Relaxed structures: ZrSn2S3Se3

In ZrSn2S3Se3, every Sn atom was replaced by Ti, V or Pb. Each began in the structure of ZrSn2S3Se3, and the atoms and the lattice relaxed within its symmetry.

ZrTi2S3Se3 (P3m1), relaxed in r2SCAN+D3(BJ):
{"group": "P3m1", "cell": {"a": 3.564, "c": 17.773}, "sites": [["S", "1b", "1/3", "2/3", 0.4179], ["S", "1b", "1/3", "2/3", 0.7461], ["S", "1c", "2/3", "1/3", 0.2501], ["Se", "1b", "1/3", "2/3", 0.0824], ["Se", "1c", "2/3", "1/3", 0.5861], ["Se", "1c", "2/3", "1/3", 0.9125], ["Ti", "1a", 0, 0, 0.6734], ["Ti", "1a", 0, 0, 0.9975], ["Zr", "1a", 0, 0, 0.334]]}

ZrTi2S3Se3 (P3m1), relaxed in rVV10:
{"group": "P3m1", "cell": {"a": 3.601, "c": 17.856}, "sites": [["S", "1b", "1/3", "2/3", 0.4185], ["S", "1b", "1/3", "2/3", 0.7465], ["S", "1c", "2/3", "1/3", 0.2494], ["Se", "1b", "1/3", "2/3", 0.0841], ["Se", "1c", "2/3", "1/3", 0.5844], ["Se", "1c", "2/3", "1/3", 0.9115], ["Ti", "1a", 0, 0, 0.6738], ["Ti", "1a", 0, 0, 0.9979], ["Zr", "1a", 0, 0, 0.334]]}

ZrV2S3Se3 (P3m1), spin-polarized, relaxed in r2SCAN+D3(BJ):
{"group": "P3m1", "cell": {"a": 3.486, "c": 17.691}, "sites": [["S", "1b", "1/3", "2/3", 0.4199], ["S", "1b", "1/3", "2/3", 0.7478], ["S", "1c", "2/3", "1/3", 0.2473], ["Se", "1b", "1/3", "2/3", 0.0803], ["Se", "1c", "2/3", "1/3", 0.5883], ["Se", "1c", "2/3", "1/3", 0.9109], ["V", "1a", 0, 0, 0.6762], ["V", "1a", 0, 0, 0.9956], ["Zr", "1a", 0, 0, 0.3337]]}

ZrV2S3Se3 (P3m1), spin-polarized, relaxed in rVV10:
{"group": "P3m1", "cell": {"a": 3.524, "c": 17.765}, "sites": [["S", "1b", "1/3", "2/3", 0.4207], ["S", "1b", "1/3", "2/3", 0.7481], ["S", "1c", "2/3", "1/3", 0.2467], ["Se", "1b", "1/3", "2/3", 0.0817], ["Se", "1c", "2/3", "1/3", 0.587], ["Se", "1c", "2/3", "1/3", 0.9102], ["V", "1a", 0, 0, 0.676], ["V", "1a", 0, 0, 0.996], ["Zr", "1a", 0, 0, 0.3338]]}

ZrPb2S3Se3 (P3m1), unstable to distortion according to a learned potential, relaxed in rVV10:
{"group": "P3m1", "cell": {"a": 3.934, "c": 17.465}, "sites": [["Pb", "1a", 0, 0, 0.6766], ["Pb", "1a", 0, 0, 0.9917], ["S", "1b", "1/3", "2/3", 0.4115], ["S", "1b", "1/3", "2/3", 0.7733], ["S", "1c", "2/3", "1/3", 0.2572], ["Se", "1b", "1/3", "2/3", 0.0903], ["Se", "1c", "2/3", "1/3", 0.5784], ["Se", "1c", "2/3", "1/3", 0.8866], ["Zr", "1a", 0, 0, 0.3344]]}

ZrTi2S3Se3 (P3m1), held on the lattice of ZrSn2S3Se3, relaxed in r2SCAN+D3(BJ):
{"group": "P3m1", "cell": {"a": 3.745, "c": 18.199}, "sites": [["S", "1b", "1/3", "2/3", 0.4114], ["S", "1b", "1/3", "2/3", 0.741], ["S", "1c", "2/3", "1/3", 0.2561], ["Se", "1b", "1/3", "2/3", 0.076], ["Se", "1c", "2/3", "1/3", 0.5925], ["Se", "1c", "2/3", "1/3", 0.9175], ["Ti", "1a", 0, 0, 0.6748], ["Ti", "1a", 0, 0, 0.9968], ["Zr", "1a", 0, 0, 0.3339]]}

ZrTi2S3Se3 (P3m1), held on the lattice of ZrSn2S3Se3, relaxed in rVV10:
{"group": "P3m1", "cell": {"a": 3.815, "c": 18.007}, "sites": [["S", "1b", "1/3", "2/3", 0.4125], ["S", "1b", "1/3", "2/3", 0.741], ["S", "1c", "2/3", "1/3", 0.2554], ["Se", "1b", "1/3", "2/3", 0.0784], ["Se", "1c", "2/3", "1/3", 0.5899], ["Se", "1c", "2/3", "1/3", 0.9163], ["Ti", "1a", 0, 0, 0.6749], ["Ti", "1a", 0, 0, 0.9975], ["Zr", "1a", 0, 0, 0.3341]]}
